Relaxed structures: AuPS2

Sheets with different numbers of (100) layers were taken from layered AuPS2, stacked as in the bulk. Indices refer to the conventional cell of the ordered crystal (Pm). Each sheet stands free in vacuum, and its atoms and in-plane lattice relaxed.

AuPS2 (Pm), relaxed in LDA (GPAW):
{"group": "Pm", "cell": {"a": 5.089, "b": 3.176, "c": 5.514, "beta": 112.75}, "sites": [["Au", "1a", 0.9867, 0, 0.9974], ["P", "1a", 0.1327, 0, 0.6576], ["S", "1a", 0.7918, 0, 0.3168], ["S", "1b", 0.4232, 0.5, 0.6673]]}

A sheet of AuPS2 (Pm), 1 layer, relaxed in HSE06+D3 (VASP):
4
Lattice="5.5318 0 0 0 3.2184 0 0 0 15.9756" pbc="T T F"
S 3.381 0 6.534
Au 0.001 0 7.427
P 2.17 0 8.115
S 2.642 1.609 9.465

A sheet of AuPS2 (Pm), 1 layer, relaxed in rev-vdW-DF2 (VASP):
4
Lattice="5.5225 0 0 0 3.2262 0 0 0 15.9756" pbc="T T F"
S 3.359 0 6.502
Au 5.511 0 7.429
P 2.161 0 8.119
S 2.671 1.613 9.49

A sheet of AuPS2 (Pm), 1 layer, relaxed in r2SCAN+D3(BJ) (VASP):
4
Lattice="5.4975 0 0 0 3.2152 0 0 0 15.9756" pbc="T T F"
S 3.349 0 6.52
Au 5.496 0 7.434
P 2.153 0 8.115
S 2.642 1.608 9.472

A sheet of AuPS2 (Pm), 1 layer, relaxed in LDA (GPAW):
4
Lattice="5.4588 0 0 0 3.1587 0 0 0 15.9756" pbc="T T F"
S 3.317 0 6.507
Au 5.44 0 7.436
P 2.136 0 8.119
S 2.651 1.579 9.478

A sheet of AuPS2 (Pm), 2 layers, relaxed in HSE06+D3 (VASP):
8
Lattice="5.5344 0 0 0 3.2175 0 0 0 20.8601" pbc="T T F"
S 3.416 0 6.361
Au 0.029 0 7.272
P 2.203 0 7.94
S 2.699 1.609 9.281
S 5.334 0 11.592
Au 1.954 0 12.482
P 4.121 0 13.171
S 4.597 1.609 14.52

A sheet of AuPS2 (Pm), 2 layers, relaxed in rev-vdW-DF2 (VASP):
8
Lattice="5.5374 0 0 0 3.2297 0 0 0 20.8601" pbc="T T F"
S 3.371 0 6.477
Au 5.519 0 7.424
P 2.164 0 8.089
S 2.696 1.615 9.457
S 5.355 0 11.411
Au 1.979 0 12.335
P 4.151 0 13.029
S 4.668 1.615 14.396

A sheet of AuPS2 (Pm), 2 layers, relaxed in r2SCAN+D3(BJ) (VASP):
8
Lattice="5.5087 0 0 0 3.2156 0 0 0 20.8601" pbc="T T F"
S 3.353 0 6.476
Au 5.496 0 7.409
P 2.15 0 8.065
S 2.66 1.608 9.416
S 5.339 0 11.452
Au 1.984 0 12.358
P 4.137 0 13.044
S 4.63 1.608 14.398

A sheet of AuPS2 (Pm), 2 layers, relaxed in LDA (GPAW):
8
Lattice="5.4884 0 0 0 3.1675 0 0 0 20.8601" pbc="T T F"
S 3.342 0 6.599
Au 5.463 0 7.542
P 2.14 0 8.196
S 2.661 1.584 9.564
S 5.31 0 11.311
Au 1.97 0 12.209
P 4.119 0 12.921
S 4.635 1.584 14.276

A sheet of AuPS2 (Pm), 3 layers, relaxed in HSE06+D3 (VASP):
12
Lattice="5.5358 0 0 0 3.216 0 0 0 25.7445" pbc="T T F"
S 3.408 0 6.211
Au 0.021 0 7.122
P 2.195 0 7.789
S 2.692 1.608 9.131
S 5.37 0 11.418
Au 1.984 0 12.327
P 4.157 0 12.996
S 4.659 1.608 14.335
S 1.795 0 16.627
Au 3.95 0 17.517
P 0.582 0 18.206
S 1.059 1.608 19.555

A sheet of AuPS2 (Pm), 3 layers, relaxed in rev-vdW-DF2 (VASP):
12
Lattice="5.5427 0 0 0 3.2307 0 0 0 25.7445" pbc="T T F"
S 3.377 0 6.471
Au 5.526 0 7.418
P 2.167 0 8.081
S 2.696 1.615 9.45
S 5.363 0 11.381
Au 1.974 0 12.33
P 4.155 0 12.997
S 4.699 1.615 14.359
S 1.809 0 16.306
Au 3.971 0 17.228
P 0.602 0 17.922
S 1.116 1.615 19.29

A sheet of AuPS2 (Pm), 3 layers, relaxed in r2SCAN+D3(BJ) (VASP):
12
Lattice="5.5129 0 0 0 3.2156 0 0 0 25.7445" pbc="T T F"
S 3.346 0 6.456
Au 5.489 0 7.388
P 2.14 0 8.044
S 2.648 1.608 9.396
S 5.34 0 11.406
Au 1.975 0 12.336
P 4.136 0 12.995
S 4.654 1.608 14.342
S 1.822 0 16.358
Au 3.978 0 17.261
P 0.619 0 17.949
S 1.11 1.608 19.303

A sheet of AuPS2 (Pm), 3 layers, relaxed in LDA (GPAW):
12
Lattice="5.497 0 0 0 3.1703 0 0 0 25.7445" pbc="T T F"
S 3.345 0 6.691
Au 5.467 0 7.631
P 2.137 0 8.284
S 2.652 1.585 9.653
S 5.318 0 11.389
Au 1.962 0 12.31
P 4.12 0 12.995
S 4.652 1.585 14.358
S 1.806 0 16.115
Au 3.957 0 17.009
P 0.61 0 17.721
S 1.121 1.585 19.078
